YTiIrZn (F-43m)

YTiIrZn was modelled from YScIrZn (F-43m) by replacing Sc by Ti.

Structure relaxed by r2SCAN in our DFT code. Relaxed separately: the hybrid HSE06 (our DFT code).

Computing times, on virtual CPUs of a shared AMD EPYC server
Method | k-points | One run
r2SCAN (our DFT code) | 9×9×9 | 22 s on 1 CPU
LAK (VASP) | 9×9×9 | not given
r2SCAN-L (VASP) | 9×9×9 | not given
HSE06 (our DFT code) | 7×7×7 | 57 s on 2 CPUs
PBEsol+DMFT (w2dynamics) | 16×16×16 | not given
One run is the wall time to compute the 4-atom cell from scratch, at fixed geometry with those k-points, plus any analysis of its bands, orbitals and charges, which differs between methods. DMFT's k-points and times are for primitive cells, which can have fewer atoms, and one run covers its bands and all the iterations of its loop.

A machine-learned potential finds that this structure, once disturbed, distorts and gains at least 127 meV per atom. The plasma energy is the unscreened one, from the bands' slopes on the Fermi surface, which was sampled on a fine grid of its own, and not on the k-mesh. It is not the plasmon's energy, which is shifted by transitions between bands. Among metals that have been measured, Drude fits to optical data mostly come within 10% of such values for simple and noble metals. They are up to about 40% lower for transition metals and their compounds, and lower still for strongly correlated ones. Spin-orbit coupling can matter with Ir: in tests on metals with 5d elements, it lowered the plasma energy by 5% typically and 17% at most. The product ρλ of resistivity and mean free path follows from the Fermi surface alone, which was sampled on a fine grid of its own, and not on the k-mesh. It assumes one mean free path λ for all electrons, and gives neither ρ nor λ by itself. The smaller it is, the less resistivity a thin film's or wire's surfaces add. As a guide to real films it is rough: among metals that have been measured, fits to resistivity against thickness match it for some, and are larger for most, at times tenfold. Spin-orbit coupling can matter with Ir: in tests on W and Pt, it raised ρλ by 10 to 25%. HSE06 tends to make a metal's bands too wide and its moments too large, so a GGA is often nearer to measurement.

The crystal is cubic, F-43m (No. 216), with a = 6.605 Å. Its sites are Ti 4b (0, 0, 1/2); Zn 4d (1/4, 1/4, 3/4); Y 4a (0, 0, 0); Ir 4c (1/4, 1/4, 1/4).

Method | Formation energy (eV/atom) | Volume per atom (Å³) | Drude plasma energy (mean over directions), in eV | Resistivity times mean free path, ρλ (mean over directions), in 10⁻¹⁶ Ω m²
r2SCAN | −0.465 | 18.01 | 3.05 | 17.5
HSE06 | −0.459 | 17.98 | n/a | n/a

It has no band gap in r2SCAN. It has none in HSE06 either. Dynamical mean-field theory (PBEsol+DMFT in w2dynamics; U = 3.7 eV and J = 0.57 eV on Ti d) describes the paramagnet at 600 K. Such results depend on U and J. The paramagnet is a Fermi liquid. It has a mass enhancement of 1.2 and no large unscreened d moment.

At 0 K, PBEsol in our DFT code finds it unstable against strain.